Relaxed structures: Zn4S2SeTe

One point defect at a time was put into Zn4S2SeTe: Se vacancy; Se-on-Te antisite. The perfect cell has 32 atoms. Its lattice was held, and the atoms relaxed.

A neutral Se vacancy in Zn4S2SeTe (Pmm2), 32-atom cell, relaxed in r2SCAN (VASP):
{"group": "Fmm2", "cell": {"a": 15.993, "b": 15.998, "c": 11.216}, "sites": [["S", "16e", 0.1197, 0.1233, 0.0029], ["S", "16e", 0.1225, 0.1245, 0.4994], ["Se", "4a", 0, 0, 0.2529], ["Se", "8c", 0, 0.2487, 0.7558], ["Te", "8b", 0.25, 0.25, 0.2492], ["Te", "8d", 0.2334, 0, 0.7594], ["Zn", "8c", 0, 0.1256, 0.125], ["Zn", "8c", 0, 0.1437, 0.6035], ["Zn", "8d", 0.0778, 0, 0.8732], ["Zn", "8d", 0.1246, 0, 0.381], ["Zn", "16e", 0.1218, 0.2459, 0.8899], ["Zn", "16e", 0.247, 0.1208, 0.1086]]}

A neutral Se vacancy in Zn4S2SeTe (Pmm2), 32-atom cell, relaxed in PBEsol (VASP):
{"group": "Fmm2", "cell": {"a": 15.883, "b": 15.89, "c": 11.172}, "sites": [["S", "16e", 0.1198, 0.1228, 0.0022], ["S", "16e", 0.1228, 0.1243, 0.4993], ["Se", "4a", 0, 0, 0.2521], ["Se", "8c", 0, 0.2488, 0.7561], ["Te", "8b", 0.25, 0.25, 0.2487], ["Te", "8d", 0.2328, 0, 0.7601], ["Zn", "8c", 0, 0.1262, 0.1246], ["Zn", "8c", 0, 0.1423, 0.6049], ["Zn", "8d", 0.0781, 0, 0.8737], ["Zn", "8d", 0.1247, 0, 0.3805], ["Zn", "16e", 0.1219, 0.2463, 0.8904], ["Zn", "16e", 0.2471, 0.1206, 0.1083]]}

A neutral Se-on-Te antisite in Zn4S2SeTe (Pmm2), 32-atom cell, relaxed in r2SCAN (VASP):
{"group": "Fmm2", "cell": {"a": 15.993, "b": 15.998, "c": 11.216}, "sites": [["S", "16e", 0.1281, 0.1241, 0.2478], ["S", "16e", 0.1282, 0.1239, 0.7523], ["Se", "4a", 0, 0, 0.0001], ["Se", "8b", 0.25, 0.25, 0.4998], ["Se", "8d", 0.2482, 0, 0], ["Te", "4a", 0, 0, 0.5], ["Te", "8c", 0, 0.2484, 0.0001], ["Zn", "8c", 0, 0.1189, 0.8622], ["Zn", "8c", 0, 0.1259, 0.3543], ["Zn", "8d", 0.1252, 0, 0.1293], ["Zn", "8d", 0.1323, 0, 0.6362], ["Zn", "16e", 0.1309, 0.2492, 0.6371], ["Zn", "16e", 0.2492, 0.1244, 0.3718]]}

A neutral Se-on-Te antisite in Zn4S2SeTe (Pmm2), 32-atom cell, relaxed in PBEsol (VASP):
{"group": "Fmm2", "cell": {"a": 15.883, "b": 15.89, "c": 11.172}, "sites": [["S", "16e", 0.1281, 0.1241, 0.2477], ["S", "16e", 0.1281, 0.1238, 0.7524], ["Se", "4a", 0, 0, 0.0002], ["Se", "8b", 0.25, 0.25, 0.4999], ["Se", "8d", 0.2483, 0, 0.9999], ["Te", "4a", 0, 0, 0.4999], ["Te", "8c", 0, 0.2485, 0.0001], ["Zn", "8c", 0, 0.1189, 0.8619], ["Zn", "8c", 0, 0.1259, 0.3539], ["Zn", "8d", 0.1252, 0, 0.1294], ["Zn", "8d", 0.1322, 0, 0.6363], ["Zn", "16e", 0.1308, 0.249, 0.6374], ["Zn", "16e", 0.2492, 0.1245, 0.3718]]}
